Relaxed structures: Bi2FeAlO6

Biaxial strain was applied to Bi2FeAlO6 in the (11-20) plane. Positive strain is tensile. The atoms and the rest of the lattice relaxed, so that the only stress is the imposed one.

Bi2FeAlO6 (R3), spin-polarized, relaxed in PBE (GPAW):
{"group": "R3", "cell": {"a": 5.549, "c": 13.874}, "sites": [["Al", "3a", 0, 0, 0.283], ["Bi", "3a", 0, 0, 0.5044], ["Bi", "3a", 0, 0, 0.9998], ["Fe", "3a", 0, 0, 0.7759], ["O", "9b", 0.0046, 0.5665, 0.5497], ["O", "9b", 0.0241, 0.4509, 0.0446]]}

Bi2FeAlO6 (R3), +0.8% biaxial strain in the (11-20) plane, spin-polarized, relaxed in PBE (GPAW):
10
Lattice="4.0393 -2.8446 2.7718 0.1101 -5.6701 0.0194 4.036 -2.8259 -2.7477" pbc="T T T"
O 5.468 -6.791 -1.434
O 1.947 -6.334 -1.165
O 5.389 -3.87 -1.21
Al 5.873 -8.126 0.032
Bi 4.063 -5.637 0.035
Fe 1.841 -2.542 0.023
Bi 0.018 -0.016 0.008
O 3.873 -7.918 0.351
O 5.923 -6.443 1.137
O 3.698 -5.101 2.425

Bi2FeAlO6 (R3), +1.6% biaxial strain in the (11-20) plane, spin-polarized, relaxed in PBE (GPAW):
10
Lattice="4.0742 -2.8896 2.7876 0.111 -5.7151 0.0668 4.0652 -2.8259 -2.7076" pbc="T T T"
O 5.528 -6.846 -1.381
O 5.433 -3.885 -1.183
O 1.942 -6.356 -1.118
Al 5.926 -8.183 0.11
Bi 0.151 -5.742 0.088
Bi 4.094 -5.702 0.115
Fe 1.86 -2.571 0.073
O 3.896 -7.962 0.398
O 5.954 -6.497 1.191
O 3.724 -5.169 2.457

Bi2FeAlO6 (R3), +2.4% biaxial strain in the (11-20) plane, spin-polarized, relaxed in PBE (GPAW):
10
Lattice="4.1107 -2.9528 2.834 0.1119 -5.7604 0.1534 4.0929 -2.8081 -2.6542" pbc="T T T"
O 5.598 -6.898 -1.282
O 5.483 -3.883 -1.149
O 1.929 -6.357 -1.046
Bi 0.181 -5.796 0.192
Fe 1.878 -2.618 0.159
Al 5.979 -8.239 0.251
Bi 4.117 -5.771 0.255
O 3.916 -8.003 0.491
O 5.979 -6.554 1.296
O 3.751 -5.26 2.537

Bi2FeAlO6 (R3), +2.4% biaxial strain in the (11-20) plane, other dimensions held, spin-polarized, relaxed in PBE (GPAW):
10
Lattice="4.1017 -2.8802 2.7744 0.1118 -5.7601 0 4.1017 -2.8802 -2.7744" pbc="T T T"
O 5.556 -6.877 -1.455
O 1.953 -6.429 -1.2
O 5.481 -3.914 -1.232
Al 5.972 -8.255 -0.005
Bi 4.157 -5.764 0.007
Fe 1.891 -2.594 0.011
Bi 0.051 -0.065 0.003
O 3.921 -8.03 0.301
O 5.979 -6.54 1.134
O 3.736 -5.147 2.437
